Relaxed structures: NiCu2

Films of NiCu2 with (111) faces were cut to different thicknesses. Each has the bulk's composition, and bare surfaces. The in-plane lattice was held at the bulk's, and all atoms relaxed.

NiCu2 (Fm-3m), relaxed in PBE (GPAW):
{"group": "Fm-3m", "cell": {"a": 5.5}, "sites": [["Cu", "8c", 0.25, 0.25, 0.25], ["Ni", "4a", 0, 0, 0]]}

The (111) surface of NiCu2 (Fm-3m), 9.5 Å film, relaxed in PBE (GPAW):
9
Lattice="3.8889 0 0 -1.9445 3.3679 0 0 0 20.9282" pbc="T T F"
Cu 0 0 6.75
Ni 0 2.245 7.223
Cu 1.944 1.123 8.07
Cu 0 2.245 9.635
Ni 1.944 1.123 10.464
Cu 0 0 11.293
Cu 1.944 1.123 12.858
Ni 0 0 13.706
Cu 0 2.245 14.179

The (111) surface of NiCu2 (Fm-3m), 12.7 Å film, relaxed in PBE (GPAW):
12
Lattice="3.8889 0 0 -1.9445 3.3679 0 0 0 24.0995" pbc="T T F"
Cu 0 0 6.772
Ni 0 2.245 7.215
Cu 1.944 1.123 8.075
Cu 0 2.245 9.624
Ni 1.944 1.123 10.464
Cu 0 0 11.243
Cu 1.944 1.123 12.857
Ni 0 0 13.635
Cu 0 2.245 14.475
Cu 0 0 16.025
Ni 0 2.245 16.885
Cu 1.944 1.123 17.328

The (111) surface of NiCu2 (Fm-3m), 15.9 Å film, relaxed in PBE (GPAW):
15
Lattice="3.8889 0 0 -1.9445 3.3679 0 0 0 27.2708" pbc="T T F"
Cu 0 0 6.783
Ni 0 2.245 7.22
Cu 1.944 1.123 8.076
Cu 0 2.245 9.626
Ni 1.944 1.123 10.462
Cu 0 0 11.247
Cu 1.944 1.123 12.849
Ni 0 0 13.635
Cu 0 2.245 14.422
Cu 0 0 16.024
Ni 0 2.245 16.809
Cu 1.944 1.123 17.645
Cu 0 2.245 19.195
Ni 1.944 1.123 20.051
Cu 0 0 20.487

The (111) surface of NiCu2 (Fm-3m), 19.0 Å film, relaxed in PBE (GPAW):
18
Lattice="3.8889 0 0 -1.9445 3.3679 0 0 0 30.4421" pbc="T T F"
Cu 0 0 6.784
Ni 0 2.245 7.217
Cu 1.944 1.123 8.072
Cu 0 2.245 9.623
Ni 1.944 1.123 10.458
Cu 0 0 11.243
Cu 1.944 1.123 12.845
Ni 0 0 13.63
Cu 0 2.245 14.426
Cu 0 0 16.016
Ni 0 2.245 16.812
Cu 1.944 1.123 17.597
Cu 0 2.245 19.199
Ni 1.944 1.123 19.984
Cu 0 0 20.819
Cu 1.944 1.123 22.37
Ni 0 0 23.225
Cu 0 2.245 23.658
